Relaxed structures: GdCo4B

One point defect at a time was put into GdCo4B: Co vacancy (6-fold site); Gd vacancy (20-fold site). The perfect cell has 36 atoms. Its lattice was held, and the atoms relaxed.

GdCo4B (P6/mmm), spin-polarized, relaxed in PBEsol:
{"group": "P6/mmm", "cell": {"a": 4.95, "c": 6.743}, "sites": [["B", "2d", "1/3", "2/3", 0.5], ["Co", "2c", "1/3", "2/3", 0], ["Co", "6i", 0, 0.5, 0.2874], ["Gd", "1a", 0, 0, 0], ["Gd", "1b", 0, 0, 0.5]]}

GdCo4B (P6/mmm), spin-polarized, relaxed in r2SCAN:
{"group": "P6/mmm", "cell": {"a": 5.044, "c": 6.691}, "sites": [["B", "2d", "1/3", "2/3", 0.5], ["Co", "2c", "1/3", "2/3", 0], ["Co", "6i", 0, 0.5, 0.2871], ["Gd", "1a", 0, 0, 0], ["Gd", "1b", 0, 0, 0.5]]}

A neutral Co vacancy (6-fold site) in GdCo4B (P6/mmm), 36-atom cell, spin-polarized, relaxed in PBEsol:
{"group": "R32", "cell": {"a": 8.573, "c": 20.229}, "sites": [["B", "3a", 0, 0, 0], ["B", "6c", 0, 0, 0.3369], ["B", "9d", 0, 0.3354, 0], ["Co", "6c", 0, 0, 0.1663], ["Co", "9e", 0, 0.3596, 0.5], ["Co", "18f", 0.0007, 0.1704, 0.4051], ["Co", "18f", 0.0035, 0.1658, 0.7374], ["Co", "18f", 0.0037, 0.168, 0.9294], ["Gd", "9d", 0, 0.666, 0], ["Gd", "9e", 0, 0.6957, 0.5]]}

A neutral Co vacancy (6-fold site) in GdCo4B (P6/mmm), 36-atom cell, spin-polarized, relaxed in r2SCAN:
{"group": "R32", "cell": {"a": 8.737, "c": 20.074}, "sites": [["B", "3a", 0, 0, 0], ["B", "6c", 0, 0, 0.3363], ["B", "9d", 0, 0.3337, 0], ["Co", "6c", 0, 0, 0.1669], ["Co", "9e", 0, 0.363, 0.5], ["Co", "18f", 0.0002, 0.1682, 0.4038], ["Co", "18f", 0.0053, 0.1672, 0.7376], ["Co", "18f", 0.0054, 0.1681, 0.9289], ["Gd", "9d", 0, 0.6657, 0], ["Gd", "9e", 0, 0.7014, 0.5]]}

A neutral Gd vacancy (20-fold site) in GdCo4B (P6/mmm), 36-atom cell, spin-polarized, relaxed in PBEsol:
{"group": "R-3m", "cell": {"a": 8.573, "c": 20.229}, "sites": [["B", "18g", 0, 0.3285, 0.5], ["Co", "18f", 0, 0.2906, 0], ["Co", "18h", 0.0013, 0.5007, 0.909], ["Co", "18h", 0.01, 0.505, 0.2372], ["Co", "18h", 0.0128, 0.5064, 0.4324], ["Gd", "3b", 0, 0, 0.5], ["Gd", "6c", 0, 0, 0.1539], ["Gd", "6c", 0, 0, 0.3302]]}

A neutral Gd vacancy (20-fold site) in GdCo4B (P6/mmm), 36-atom cell, spin-polarized, relaxed in r2SCAN:
{"group": "R-3m", "cell": {"a": 8.737, "c": 20.074}, "sites": [["B", "18g", 0, 0.3309, 0.5], ["Co", "18f", 0, 0.2768, 0], ["Co", "18h", 0.0046, 0.5023, 0.9073], ["Co", "18h", 0.016, 0.508, 0.2369], ["Co", "18h", 0.0197, 0.5099, 0.4319], ["Gd", "3b", 0, 0, 0.5], ["Gd", "6c", 0, 0, 0.1442], ["Gd", "6c", 0, 0, 0.3286]]}
